Relaxed structures: Zn6S2Se3Te

In Zn6S2Se3Te, every Zn atom was replaced by Mg or Cd. Each began in the structure of Zn6S2Se3Te, and the atoms and the lattice relaxed within its symmetry.

Zn6S2Se3Te (P3m1), relaxed in PBEsol (VASP):
{"group": "P3m1", "cell": {"a": 3.972, "c": 19.499}, "sites": [["S", "1a", 0, 0, 0.1216], ["S", "1b", "1/3", "2/3", 0.9667], ["Se", "1b", "1/3", "2/3", 0.2813], ["Se", "1c", "2/3", "1/3", 0.4486], ["Se", "1c", "2/3", "1/3", 0.8052], ["Te", "1a", 0, 0, 0.6253], ["Zn", "1a", 0, 0, 0.0019], ["Zn", "1a", 0, 0, 0.4911], ["Zn", "1b", "1/3", "2/3", 0.1559], ["Zn", "1b", "1/3", "2/3", 0.8476], ["Zn", "1c", "2/3", "1/3", 0.3235], ["Zn", "1c", "2/3", "1/3", 0.6812]]}

Zn6S2Se3Te (P3m1), relaxed in WC (Quantum ESPRESSO):
{"group": "P3m1", "cell": {"a": 3.972, "c": 19.497}, "sites": [["S", "1a", 0, 0, 0.1216], ["S", "1b", "1/3", "2/3", 0.9668], ["Se", "1b", "1/3", "2/3", 0.2813], ["Se", "1c", "2/3", "1/3", 0.4484], ["Se", "1c", "2/3", "1/3", 0.8054], ["Te", "1a", 0, 0, 0.6252], ["Zn", "1a", 0, 0, 0.0019], ["Zn", "1a", 0, 0, 0.4907], ["Zn", "1b", "1/3", "2/3", 0.156], ["Zn", "1b", "1/3", "2/3", 0.8477], ["Zn", "1c", "2/3", "1/3", 0.3234], ["Zn", "1c", "2/3", "1/3", 0.6816]]}

Mg6S2Se3Te (P3m1), relaxed in PBEsol (VASP):
{"group": "P3m1", "cell": {"a": 4.19, "c": 20.494}, "sites": [["Mg", "1a", 0, 0, 0.0032], ["Mg", "1a", 0, 0, 0.4886], ["Mg", "1b", "1/3", "2/3", 0.1538], ["Mg", "1b", "1/3", "2/3", 0.8501], ["Mg", "1c", "2/3", "1/3", 0.3212], ["Mg", "1c", "2/3", "1/3", 0.6827], ["S", "1a", 0, 0, 0.1219], ["S", "1b", "1/3", "2/3", 0.9696], ["Se", "1b", "1/3", "2/3", 0.2794], ["Se", "1c", "2/3", "1/3", 0.4469], ["Se", "1c", "2/3", "1/3", 0.8082], ["Te", "1a", 0, 0, 0.6244]]}

Cd6S2Se3Te (P3m1), relaxed in PBEsol (VASP):
{"group": "P3m1", "cell": {"a": 4.289, "c": 21.085}, "sites": [["Cd", "1a", 0, 0, 0.0021], ["Cd", "1a", 0, 0, 0.4909], ["Cd", "1b", "1/3", "2/3", 0.1557], ["Cd", "1b", "1/3", "2/3", 0.8478], ["Cd", "1c", "2/3", "1/3", 0.3232], ["Cd", "1c", "2/3", "1/3", 0.6812], ["S", "1a", 0, 0, 0.1222], ["S", "1b", "1/3", "2/3", 0.9676], ["Se", "1b", "1/3", "2/3", 0.2812], ["Se", "1c", "2/3", "1/3", 0.4486], ["Se", "1c", "2/3", "1/3", 0.8051], ["Te", "1a", 0, 0, 0.6244]]}

Cd6S2Se3Te (P3m1), relaxed in WC (Quantum ESPRESSO):
{"group": "P3m1", "cell": {"a": 4.276, "c": 21.028}, "sites": [["Cd", "1a", 0, 0, 0.0021], ["Cd", "1a", 0, 0, 0.4904], ["Cd", "1b", "1/3", "2/3", 0.1555], ["Cd", "1b", "1/3", "2/3", 0.8482], ["Cd", "1c", "2/3", "1/3", 0.3229], ["Cd", "1c", "2/3", "1/3", 0.6818], ["S", "1a", 0, 0, 0.1223], ["S", "1b", "1/3", "2/3", 0.968], ["Se", "1b", "1/3", "2/3", 0.281], ["Se", "1c", "2/3", "1/3", 0.4483], ["Se", "1c", "2/3", "1/3", 0.8055], ["Te", "1a", 0, 0, 0.6241]]}
